Relaxed structures: AgCu2Sn

Biaxial strain was applied to AgCu2Sn in the (0001) plane. Positive strain is tensile. The atoms and the rest of the lattice relaxed, so that the only stress is the imposed one.

AgCu2Sn (P-6m2), -1.6% biaxial strain in the (0001) plane, relaxed in r2SCAN (VASP):
{"group": "P-6m2", "cell": {"a": 4.051, "c": 4.912}, "sites": [["Ag", "1f", "2/3", "1/3", 0.5], ["Cu", "2g", 0, 0, 0.2507], ["Sn", "1c", "1/3", "2/3", 0]]}

AgCu2Sn (P-6m2), -1.6% biaxial strain in the (0001) plane, relaxed in PBEsol (GPAW):
{"group": "P-6m2", "cell": {"a": 4.017, "c": 4.889}, "sites": [["Ag", "1f", "2/3", "1/3", 0.5], ["Cu", "2g", 0, 0, 0.2513], ["Sn", "1c", "1/3", "2/3", 0]]}

AgCu2Sn (P-6m2), -1.6% biaxial strain in the (0001) plane, relaxed in LDA (CP2K):
{"group": "P-6m2", "cell": {"a": 3.983, "c": 4.846}, "sites": [["Ag", "1f", "2/3", "1/3", 0.5], ["Cu", "2g", 0, 0, 0.2512], ["Sn", "1c", "1/3", "2/3", 0]]}

AgCu2Sn (P-6m2), -0.8% biaxial strain in the (0001) plane, relaxed in r2SCAN (VASP):
{"group": "P-6m2", "cell": {"a": 4.084, "c": 4.877}, "sites": [["Ag", "1f", "2/3", "1/3", 0.5], ["Cu", "2g", 0, 0, 0.2506], ["Sn", "1c", "1/3", "2/3", 0]]}

AgCu2Sn (P-6m2), -0.8% biaxial strain in the (0001) plane, relaxed in PBEsol (GPAW):
{"group": "P-6m2", "cell": {"a": 4.05, "c": 4.852}, "sites": [["Ag", "1f", "2/3", "1/3", 0.5], ["Cu", "2g", 0, 0, 0.2512], ["Sn", "1c", "1/3", "2/3", 0]]}

AgCu2Sn (P-6m2), -0.8% biaxial strain in the (0001) plane, relaxed in LDA (CP2K):
{"group": "P-6m2", "cell": {"a": 4.015, "c": 4.809}, "sites": [["Ag", "1f", "2/3", "1/3", 0.5], ["Cu", "2g", 0, 0, 0.2511], ["Sn", "1c", "1/3", "2/3", 0]]}

AgCu2Sn (P-6m2), +0.8% biaxial strain in the (0001) plane, relaxed in r2SCAN (VASP):
{"group": "P-6m2", "cell": {"a": 4.15, "c": 4.81}, "sites": [["Ag", "1f", "2/3", "1/3", 0.5], ["Cu", "2g", 0, 0, 0.2505], ["Sn", "1c", "1/3", "2/3", 0]]}

AgCu2Sn (P-6m2), +0.8% biaxial strain in the (0001) plane, relaxed in PBEsol (GPAW):
{"group": "P-6m2", "cell": {"a": 4.115, "c": 4.789}, "sites": [["Ag", "1f", "2/3", "1/3", 0.5], ["Cu", "2g", 0, 0, 0.251], ["Sn", "1c", "1/3", "2/3", 0]]}

AgCu2Sn (P-6m2), +0.8% biaxial strain in the (0001) plane, relaxed in LDA (CP2K):
{"group": "P-6m2", "cell": {"a": 4.08, "c": 4.742}, "sites": [["Ag", "1f", "2/3", "1/3", 0.5], ["Cu", "2g", 0, 0, 0.251], ["Sn", "1c", "1/3", "2/3", 0]]}

AgCu2Sn (P-6m2), +1.6% biaxial strain in the (0001) plane, relaxed in r2SCAN (VASP):
{"group": "P-6m2", "cell": {"a": 4.183, "c": 4.775}, "sites": [["Ag", "1f", "2/3", "1/3", 0.5], ["Cu", "2g", 0, 0, 0.2504], ["Sn", "1c", "1/3", "2/3", 0]]}

AgCu2Sn (P-6m2), +1.6% biaxial strain in the (0001) plane, relaxed in PBEsol (GPAW):
{"group": "P-6m2", "cell": {"a": 4.148, "c": 4.755}, "sites": [["Ag", "1f", "2/3", "1/3", 0.5], ["Cu", "2g", 0, 0, 0.2509], ["Sn", "1c", "1/3", "2/3", 0]]}

AgCu2Sn (P-6m2), +1.6% biaxial strain in the (0001) plane, relaxed in LDA (CP2K):
{"group": "P-6m2", "cell": {"a": 4.112, "c": 4.708}, "sites": [["Ag", "1f", "2/3", "1/3", 0.5], ["Cu", "2g", 0, 0, 0.2509], ["Sn", "1c", "1/3", "2/3", 0]]}

AgCu2Sn (P-6m2), +1.6% biaxial strain in the (0001) plane, other dimensions held, relaxed in r2SCAN (VASP):
{"group": "P-6m2", "cell": {"a": 4.183, "c": 4.843}, "sites": [["Ag", "1f", "2/3", "1/3", 0.5], ["Cu", "2g", 0, 0, 0.2504], ["Sn", "1c", "1/3", "2/3", 0]]}

AgCu2Sn (P-6m2), +1.6% biaxial strain in the (0001) plane, other dimensions held, relaxed in PBEsol (GPAW):
{"group": "P-6m2", "cell": {"a": 4.148, "c": 4.819}, "sites": [["Ag", "1f", "2/3", "1/3", 0.5], ["Cu", "2g", 0, 0, 0.251], ["Sn", "1c", "1/3", "2/3", 0]]}

AgCu2Sn (P-6m2), +1.6% biaxial strain in the (0001) plane, other dimensions held, relaxed in LDA (CP2K):
{"group": "P-6m2", "cell": {"a": 4.112, "c": 4.775}, "sites": [["Ag", "1f", "2/3", "1/3", 0.5], ["Cu", "2g", 0, 0, 0.251], ["Sn", "1c", "1/3", "2/3", 0]]}
